Relaxed structures: CsHg2GaTe4

In CsHg2GaTe4, one Te atom in 16 was replaced by P or Sb. All runs used one cell of 32 atoms, in which the atoms and the lattice relaxed.

CsHg2GaTe4 (I222), relaxed in r2SCAN+rVV10 (our DFT code):
{"group": "I222", "cell": {"a": 7.193, "b": 8.921, "c": 9.441}, "sites": [["Cs", "2a", 0, 0, 0], ["Ga", "2c", 0, 0, 0.5], ["Hg", "4j", 0, 0.5, 0.1705], ["Te", "8k", 0.2049, 0.1799, 0.3437]]}

CsHg2GaTe4 (I222), relaxed in HSE06 (VASP):
{"group": "I222", "cell": {"a": 7.188, "b": 9.159, "c": 9.902}, "sites": [["Cs", "2a", 0, 0, 0], ["Ga", "2c", 0, 0, 0.5], ["Hg", "4j", 0, 0.5, 0.168], ["Te", "8k", 0.2038, 0.1732, 0.3463]]}

CsHg2GaTe4 (I222), relaxed in LDA (CP2K):
{"group": "I222", "cell": {"a": 7.166, "b": 8.65, "c": 9.218}, "sites": [["Cs", "2a", 0, 0, 0], ["Ga", "2c", 0, 0, 0.5], ["Hg", "4j", 0, 0.5, 0.1694], ["Te", "8k", 0.2031, 0.1853, 0.3406]]}

P substituting for Te in CsHg2GaTe4 (I222), 1 in 16, spin-polarized, relaxed in r2SCAN (our DFT code):
32
Lattice="7.1829 -9.0991 0.0018 7.1428 9.0673 -0.0388 -7.1883 -0.0061 9.7925" pbc="T T T"
Cs 7.123 -0.011 -0.005
Ga 3.579 4.558 -0.003
Te 5.069 -6.166 1.495
Te 2.151 -2.963 1.485
Te 9.289 -2.941 1.498
Te 5.02 2.944 1.504
Hg 7.175 -4.549 1.635
Hg 7.157 4.525 1.61
Hg 10.785 0.024 3.219
Te 5.581 -1.561 3.329
Hg 3.365 -0.032 3.331
Te 8.619 1.574 3.34
Te 5.753 7.549 3.309
P 1.414 1.398 3.512
Ga 7.118 -0.025 4.817
Cs 3.506 4.499 4.81
Cs 3.602 -4.551 4.896
Ga 0.099 0.039 4.911
Te 1.414 7.474 6.317
Te -1.459 1.589 6.403
Te 5.671 1.57 6.352
Te 1.435 -1.637 6.473
Hg -3.587 -0.012 6.486
Hg 3.602 -0.094 6.562
Hg -0.001 -4.564 8.138
Hg -0.03 4.526 8.14
Te -2.137 -2.981 8.242
Te 2.077 2.903 8.228
Te 2.133 -6.148 8.268
Te 5.049 -2.95 8.292
Ga 3.563 4.491 9.726
Cs -7.117 0.017 9.763

P substituting for Te in CsHg2GaTe4 (I222), 1 in 16, spin-polarized, relaxed in PBEsol (our DFT code):
32
Lattice="7.1228 -8.8167 -0.0163 7.0831 8.7859 -0.0467 -7.1467 -0.0012 9.47" pbc="T T T"
Cs 7.069 -0.031 -0.023
Ga 3.567 4.414 0
Te 5.016 -6.063 1.479
Te 2.16 -2.809 1.46
Te 9.204 -2.827 1.476
Te 5.003 2.794 1.482
Hg 7.182 -4.542 1.633
Hg 7.117 4.396 1.585
Hg 10.679 0.029 3.051
Te 5.478 -1.53 3.162
Hg 3.298 0.04 3.16
Te 8.526 1.585 3.167
Te 5.683 7.253 3.171
P 1.358 1.473 3.332
Ga 7.029 -0.014 4.635
Cs 3.456 4.334 4.647
Cs 3.557 -4.403 4.719
Ga 0.08 0.085 4.719
Te 1.376 7.184 6.128
Te 1.402 -1.623 6.245
Te -1.471 1.606 6.23
Te 5.623 1.587 6.183
Hg 3.571 -0.093 6.349
Hg -3.584 -0.006 6.295
Hg 0.001 -4.404 7.83
Hg -0.038 4.394 7.838
Te 2.11 -6.012 7.946
Te -2.137 -2.835 7.906
Te 2.046 2.751 7.915
Te 4.993 -2.792 7.964
Ga 3.535 4.35 9.386
Cs -7.065 0.012 9.459

P substituting for Te in CsHg2GaTe4 (I222), 1 in 16, spin-polarized, relaxed in r2SCAN+rVV10 (our DFT code):
32
Lattice="7.1676 -8.8975 -0.0154 7.1342 8.8716 -0.0367 -7.1874 0.001 9.452" pbc="T T T"
Cs 0.08 0.027 0.01
Ga 3.582 4.465 0
Te 2.148 -2.86 1.445
Te 9.261 -2.827 1.443
Te 5.066 -6.078 1.474
Te 5.02 2.838 1.474
Hg 7.182 -4.476 1.623
Hg 7.148 4.431 1.597
Hg 10.744 0.005 3.05
Te 5.558 -1.548 3.18
Hg 3.361 0.011 3.156
Te 8.604 1.59 3.191
Te 5.711 7.308 3.193
P 1.417 1.455 3.351
Ga 7.1 -0.011 4.644
Cs 3.464 4.385 4.642
Cs 3.583 -4.438 4.716
Ga 0.082 0.054 4.688
Te 1.412 7.279 6.135
Te 1.425 -1.625 6.226
Te -1.464 1.608 6.172
Te 5.656 1.588 6.158
Hg -3.585 -0.002 6.29
Hg 3.593 -0.086 6.354
Hg -0.008 -4.456 7.808
Hg -0.031 4.433 7.825
Te -2.144 -2.875 7.913
Te 2.064 2.793 7.924
Te 2.121 -6.047 7.95
Te 5.044 -2.826 7.973
Cs -0.088 -0.011 9.425
Ga 3.558 4.395 9.383

P substituting for Te in CsHg2GaTe4 (I222), 1 in 16, spin-polarized, relaxed in HSE06 (VASP):
32
Lattice="7.1568 -9.1248 0.0011 7.1228 9.0977 -0.0241 -7.1551 0.0002 9.9495" pbc="T T T"
Cs 7.103 -0.005 0.009
Ga 3.562 4.566 0.009
Te 5.036 -6.166 1.502
Te 2.149 -2.97 1.496
Te 9.261 -2.966 1.529
Te 5.007 2.975 1.535
Hg 7.137 -4.552 1.678
Hg 7.135 4.559 1.656
Hg 10.765 0.041 3.272
Te 5.581 -1.561 3.403
Hg 3.361 -0.05 3.387
Te 8.589 1.568 3.411
Te 5.764 7.608 3.378
P 1.415 1.393 3.584
Ga 7.103 -0.026 4.907
Cs 3.534 4.541 4.899
Cs 3.585 -4.566 4.977
Ga 0.108 0.046 5.004
Te 1.416 7.508 6.425
Te -1.445 1.582 6.514
Te 5.661 1.563 6.453
Te 1.427 -1.626 6.585
Hg -3.569 -0.013 6.613
Hg 3.6 -0.099 6.695
Hg 0.009 -4.573 8.254
Hg -0.026 4.55 8.256
Te 2.137 -6.153 8.418
Te -2.121 -2.99 8.384
Te 5.021 -2.969 8.434
Te 2.086 2.943 8.371
Cs 0.045 -9.111 9.894
Ga 3.556 4.522 9.891

Sb substituting for Te in CsHg2GaTe4 (I222), 1 in 16, relaxed in r2SCAN (our DFT code):
32
Lattice="7.1263 -9.0708 -0.0173 7.2459 9.1671 -0.1989 -7.3313 -0.1454 9.7376" pbc="T T T"
Cs 7.38 0.036 -0.098
Te 5.026 -6.351 1.263
Te 5.095 2.891 1.306
Te 2.101 -3.101 1.425
Te 9.129 -3.122 1.389
Hg 7.252 4.445 1.41
Hg 7.455 -5.22 1.926
Te 5.302 -1.31 3.016
Hg 10.761 0.233 2.991
Te 5.833 7.795 2.976
Hg 3.377 0.6 3.311
Te 8.538 1.675 3.275
Sb 1.275 2.137 4.131
Ga 6.966 -0.029 4.575
Cs 4.02 4.78 4.617
Cs 3.649 -4.571 4.725
Ga -0.165 0.073 4.989
Te 1.27 7.263 5.928
Te 1.336 -1.702 6.271
Te 5.599 1.494 6.256
Hg 3.544 -0.213 6.412
Hg -3.893 -0.284 6.477
Te -1.823 1.382 6.576
Te 2.085 2.93 7.684
Hg -0.09 4.484 7.887
Te 1.935 -6.224 8.026
Hg -0.129 -4.557 8.205
Te 4.894 -3.026 8.192
Te -2.262 -2.972 8.316
Ga 3.557 4.435 9.418
Cs -7.086 -0.208 9.604
Ga -3.735 4.378 9.619

Sb substituting for Te in CsHg2GaTe4 (I222), 1 in 16, relaxed in PBEsol (our DFT code):
32
Lattice="7.0534 -8.807 0.0539 7.1632 8.8955 -0.2678 -7.2547 -0.2157 9.413" pbc="T T T"
Te 4.961 -6.254 1.233
Te 5.015 2.7 1.224
Te 8.98 -3.015 1.359
Hg 7.149 4.276 1.371
Te 2.061 -2.981 1.457
Hg 7.349 -5.117 1.968
Te 5.785 7.513 2.693
Te 5.16 -1.295 2.844
Hg 10.679 0.267 2.856
Te 8.427 1.654 3.177
Hg 3.41 0.746 3.316
Sb 1.223 2.14 4.156
Ga 6.856 -0.086 4.408
Cs 4.013 4.639 4.391
Cs 3.693 -4.484 4.577
Ga -0.162 -0.018 4.841
Te 1.208 6.899 5.643
Te 1.288 -1.858 6.068
Te 5.469 1.41 6.097
Hg 3.545 -0.454 6.25
Hg -3.882 -0.378 6.287
Te -1.836 1.308 6.399
Te 2.084 2.722 7.261
Te 1.9 -6.122 7.629
Hg -0.042 4.334 7.552
Hg -0.078 -4.369 7.986
Te 4.86 -2.942 7.99
Te -2.266 -2.853 8.076
Ga 3.511 4.23 9.057
Ga 3.327 -4.673 9.283
Cs -6.912 -0.244 9.265
Cs 0.105 -0.164 9.298

Sb substituting for Te in CsHg2GaTe4 (I222), 1 in 16, relaxed in r2SCAN+rVV10 (our DFT code):
32
Lattice="7.101 -8.799 0.1173 7.2025 8.8818 -0.3208 -7.2908 -0.2735 9.4701" pbc="T T T"
Te 5.011 2.706 1.169
Te 4.992 -6.229 1.273
Hg 7.173 4.243 1.365
Te 9.078 -2.965 1.482
Te 2.06 -3.005 1.553
Hg 7.381 -5.05 1.97
Te 5.77 7.446 2.658
Te 5.301 -1.37 2.863
Hg 10.677 0.157 2.877
Hg 3.375 0.534 3.214
Te 8.489 1.637 3.246
Sb 1.252 2.045 4.029
Cs 4.072 4.54 4.434
Ga 6.923 -0.114 4.465
Cs 3.793 -4.511 4.664
Ga -0.174 -0.046 4.811
Te 1.237 6.862 5.628
Te 1.3 -1.874 6.03
Te 5.539 1.348 6.168
Hg -3.876 -0.413 6.319
Hg 3.529 -0.423 6.263
Te -1.806 1.251 6.422
Te 2.064 2.699 7.351
Hg -0.089 4.282 7.6
Te 1.922 -6.112 7.772
Hg -0.139 -4.452 8.026
Te 4.891 -2.94 8.1
Te -2.291 -2.894 8.194
Ga 3.515 4.18 9.122
Cs 0.172 -0.203 9.349
Ga 3.358 -4.65 9.408
Cs -6.878 -0.277 9.38

Sb substituting for Te in CsHg2GaTe4 (I222), 1 in 16, relaxed in HSE06 (VASP):
32
Lattice="7.1013 -9.1896 -0.1055 7.222 9.2863 -0.1344 -7.3215 -0.0652 9.8368" pbc="T T T"
Cs 7.267 -0.023 -0.068
Te 5.016 -6.459 1.169
Te 2.091 -3.225 1.295
Te 9.06 -3.249 1.279
Te 5.069 2.909 1.348
Hg 7.262 4.405 1.437
Hg 7.424 -5.346 1.955
Hg 10.813 0.416 2.975
Te 5.181 -1.195 3.088
Te -1.335 -1.224 3.261
Te 8.499 1.714 3.267
Hg 3.4 0.839 3.451
Sb 1.268 2.298 4.347
Ga 6.931 0.023 4.6
Cs 4.026 4.975 4.623
Cs 3.528 -4.558 4.728
Ga -0.141 0.178 5.139
Te 1.256 7.433 6.031
Te 5.584 1.562 6.293
Te 1.327 -1.617 6.423
Hg 3.567 -0.185 6.531
Hg -3.904 -0.223 6.554
Te -1.857 1.461 6.685
Te 2.077 3.033 7.651
Hg -0.092 4.585 7.92
Te 1.916 -6.277 8.04
Hg -0.119 -4.583 8.244
Te 4.858 -3.078 8.199
Te -2.258 -3.007 8.312
Ga 3.542 4.508 9.464
Cs 0.098 9.088 9.523
Ga -3.748 4.449 9.727

Sb substituting for Te in CsHg2GaTe4 (I222), 1 in 16, relaxed in LDA (CP2K):
32
Lattice="7.0696 -8.5512 0.1416 7.1558 8.6202 -0.3398 -7.2506 -0.289 9.2355" pbc="T T T"
Te 4.962 2.553 1.143
Te 4.931 -6.125 1.243
Hg 7.127 4.096 1.339
Te 8.978 -2.874 1.431
Te 2.057 -2.875 1.575
Hg 7.311 -4.974 1.965
Te 5.75 7.187 2.478
Te 5.264 -1.374 2.741
Hg 10.648 0.188 2.809
Hg 3.432 0.601 3.208
Te 8.421 1.619 3.166
Sb 1.24 2.007 3.994
Cs 4.04 4.426 4.292
Ga 6.87 -0.145 4.356
Cs 3.805 -4.4 4.547
Ga -0.165 -0.099 4.683
Te 1.2 6.579 5.474
Te 1.266 -1.947 5.889
Te 5.471 1.316 6.032
Hg 3.537 -0.552 6.114
Hg -3.863 -0.426 6.155
Te -1.784 1.233 6.268
Te 2.068 2.549 7.127
Hg -0.062 4.165 7.433
Te 1.91 -5.988 7.49
Hg -0.061 -4.224 7.916
Te 4.855 -2.839 7.939
Te -2.298 -2.758 7.99
Ga 3.491 4.048 8.886
Cs -6.808 -0.273 9.117
Cs 0.185 -0.203 9.095
Ga 3.32 -4.59 9.173
